Relaxed structures: TiGeCSi

In TiGeCSi, every Ti atom was replaced by Zr, Nb or Hf. Each began in the structure of TiGeCSi, and the atoms and the lattice relaxed within its symmetry.

NbGeCSi (P3m1), held on the lattice of TiGeCSi, relaxed in PBEsol (Quantum ESPRESSO):
{"group": "P3m1", "cell": {"a": 3.626, "c": 5.52}, "sites": [["C", "1a", 0, 0, 0.0806], ["Ge", "1c", "2/3", "1/3", 0.6359], ["Nb", "1c", "2/3", "1/3", 0.1104], ["Si", "1a", 0, 0, 0.4231]]}
